Relaxed structures: Sc3Zr

Superlattices of Sc3Zr and Sc3Hf were built with (010) interfaces. Each has n planes of Zr and then n of Hf, and n was varied. Indices refer to the conventional cell of the ordered crystal (P21/m). On the hexagonal axes of the simpler crystal in which Sc and Zr aren't told apart, (010) is of the type {11-20}. Each stands free: its atoms and lattice relaxed, so the two kinds of layer share one in-plane lattice. The two pure crystals are given unstrained, in the same structure.

Sc3Zr (P21/m), relaxed in r2SCAN (VASP):
{"group": "P2_1/m", "cell": {"a": 7.702, "b": 3.295, "c": 7.754, "beta": 96.1}, "sites": [["Sc", "2e", 0.0802, 0.75, 0.1635], ["Sc", "2e", 0.1698, 0.75, 0.5864], ["Sc", "2e", 0.4173, 0.25, 0.3263], ["Zr", "2e", 0.3382, 0.25, 0.9155]]}

Sc3Zr (P21/m), relaxed in PBEsol (VASP):
{"group": "P2_1/m", "cell": {"a": 7.576, "b": 3.238, "c": 7.619, "beta": 96.11}, "sites": [["Sc", "2e", 0.0813, 0.75, 0.1637], ["Sc", "2e", 0.1692, 0.75, 0.5865], ["Sc", "2e", 0.4188, 0.25, 0.3268], ["Zr", "2e", 0.3374, 0.25, 0.9144]]}

Sc6HfZr (Pm), 1 + 1 superlattice, relaxed in PBEsol (VASP):
{"group": "Pm", "cell": {"a": 7.556, "b": 3.231, "c": 7.605, "beta": 96.17}, "sites": [["Hf", "1b", 0.3373, 0.5, 0.9162], ["Sc", "1a", 0.0825, 0, 0.1622], ["Sc", "1a", 0.1705, 0, 0.5881], ["Sc", "1a", 0.5806, 0, 0.6742], ["Sc", "1b", 0.4181, 0.5, 0.3261], ["Sc", "1b", 0.8313, 0.5, 0.4138], ["Sc", "1b", 0.9196, 0.5, 0.8359], ["Zr", "1a", 0.66, 0, 0.0837]]}

Sc6HfZr (P-1), 2 + 2 superlattice, relaxed in PBEsol (VASP):
{"group": "P-1", "cell": {"a": 6.465, "b": 7.557, "c": 7.603, "alpha": 83.89, "beta": 90.0, "gamma": 90.0}, "sites": [["Hf", "2i", 0.3763, 0.6608, 0.9167], ["Sc", "2i", 0.1251, 0.9174, 0.1635], ["Sc", "2i", 0.1256, 0.8302, 0.5875], ["Sc", "2i", 0.1257, 0.4187, 0.6731], ["Sc", "2i", 0.3752, 0.0805, 0.8375], ["Sc", "2i", 0.3756, 0.1694, 0.4126], ["Sc", "2i", 0.3757, 0.5816, 0.3252], ["Zr", "2i", 0.1263, 0.3383, 0.0838]]}

Sc3Hf (P21/m), relaxed in PBEsol (VASP):
{"group": "P2_1/m", "cell": {"a": 7.533, "b": 3.223, "c": 7.594, "beta": 96.21}, "sites": [["Hf", "2e", 0.3396, 0.25, 0.918], ["Sc", "2e", 0.0815, 0.75, 0.1627], ["Sc", "2e", 0.1702, 0.75, 0.5879], ["Sc", "2e", 0.4189, 0.25, 0.3251]]}
